Relaxed structures: Li3N

Films of Li3N were cut with (10-10) or (11-20) faces. Each has the bulk's composition, and bare surfaces. The in-plane lattice was held at the bulk's, and all atoms relaxed.

The (11-20) surface of Li3N (P6/mmm), 12.6 Å film, relaxed in PBEsol (Quantum ESPRESSO):
28
Lattice="3.8462 0 0 0 6.2497 0 0 0 23.8274" pbc="T T F"
Li 1.923 3.125 6.395
Li 0 1.262 6.457
Li 0 4.988 6.457
N 0 3.125 6.684
N 0 0 8.167
Li 1.923 0 8.17
Li 0 2.091 8.341
Li 0 4.158 8.341
Li 0 1.048 10.11
N 0 3.125 10.143
Li 1.923 3.125 10.098
Li 0 5.202 10.11
N 0 0 11.914
Li 1.923 0 11.914
Li 0 2.093 11.914
Li 0 4.157 11.914
Li 0 1.048 13.717
N 0 3.125 13.684
Li 1.923 3.125 13.73
Li 0 5.202 13.717
Li 0 2.091 15.486
Li 0 4.158 15.486
N 0 0 15.661
Li 1.923 0 15.657
N 0 3.125 17.144
Li 0 1.262 17.371
Li 1.923 3.125 17.433
Li 0 4.988 17.371
